Relaxed structures: InAlN2

The outermost plane of In on both faces of a (11-20) film of InAlN2 was replaced by Sc, Ga or Y. The film has 20 atoms in its cell. They relaxed, at the in-plane lattice that an earlier step gave it.

A (11-20) film of InAlN2, about 8 Å thick (on the ordered crystal's own axes), relaxed in PBEsol (Quantum ESPRESSO):
20
Lattice="5.442 0 0 0 5.7228 0 0 0 19.6081" pbc="T T F"
N 4.557 2.797 6.31
In 0.065 4.616 6.489
N 2.097 4.723 6.734
Al 2.865 3.085 6.883
In 0.009 1.91 8.032
N 4.615 5.708 8.076
Al 2.727 0.028 8.171
N 2.188 1.907 8.205
N 4.642 2.837 9.804
Al 2.748 2.89 9.804
In 0.034 4.786 9.804
N 2.22 4.795 9.804
Al 2.727 0.028 11.437
N 2.188 1.907 11.403
N 4.615 5.708 11.533
In 0.009 1.91 11.576
Al 2.865 3.085 12.725
N 2.097 4.723 12.874
In 0.065 4.616 13.119
N 4.557 2.797 13.298

A (11-20) film of InAlN2, about 8 Å thick (on the ordered crystal's own axes), with Sc for the outermost In, relaxed in PBEsol (Quantum ESPRESSO):
20
Lattice="5.442 0 0 0 5.7228 0 0 0 19.9875" pbc="T T F"
N 4.599 2.943 6.58
Sc 0.004 4.745 6.592
N 1.965 4.656 6.995
Al 2.876 3.09 7.131
In 0.033 1.912 8.217
N 4.644 5.667 8.229
N 2.215 1.859 8.402
Al 2.743 5.7 8.371
Al 2.772 2.84 9.994
N 4.664 2.807 9.994
N 2.247 4.745 9.994
In 0.048 4.766 9.994
N 2.215 1.859 11.585
Al 2.743 5.7 11.617
In 0.033 1.912 11.77
N 4.644 5.667 11.759
Al 2.876 3.09 12.857
N 1.965 4.656 12.993
N 4.599 2.943 13.408
Sc 0.004 4.745 13.396

A (11-20) film of InAlN2, about 8 Å thick (on the ordered crystal's own axes), with Ga for the outermost In, relaxed in PBEsol (Quantum ESPRESSO):
20
Lattice="5.442 0 0 0 5.7228 0 0 0 19.9875" pbc="T T F"
N 4.595 2.992 6.613
Ga 0.095 4.549 6.948
N 1.934 4.691 7.001
Al 2.858 3.129 7.093
In 0.027 1.884 8.201
N 4.631 5.671 8.211
Al 2.724 0.013 8.352
N 2.215 1.892 8.385
N 4.672 2.8 9.994
Al 2.774 2.867 9.994
In 0.039 4.765 9.994
N 2.246 4.786 9.994
Al 2.724 0.013 11.635
N 2.215 1.892 11.603
In 0.027 1.884 11.786
N 4.631 5.671 11.776
Al 2.858 3.129 12.894
Ga 0.095 4.549 13.039
N 1.934 4.691 12.986
N 4.595 2.992 13.374

A (11-20) film of InAlN2, about 8 Å thick (on the ordered crystal's own axes), with Y for the outermost In, relaxed in PBEsol (Quantum ESPRESSO):
20
Lattice="5.442 0 0 0 5.7228 0 0 0 19.9875" pbc="T T F"
Y 5.392 4.837 6.394
N 4.588 2.84 6.513
N 2.053 4.668 6.932
Al 2.882 3.058 7.113
In 0.024 1.927 8.227
N 4.646 5.679 8.254
N 2.206 1.859 8.403
Al 2.748 5.694 8.37
Al 2.761 2.843 9.994
N 4.651 2.822 9.994
N 2.235 4.742 9.994
In 0.046 4.776 9.994
N 2.206 1.859 11.584
Al 2.748 5.694 11.618
N 4.646 5.679 11.733
In 0.024 1.927 11.76
Al 2.882 3.058 12.875
N 2.053 4.668 13.055
N 4.588 2.84 13.474
Y 5.392 4.837 13.593
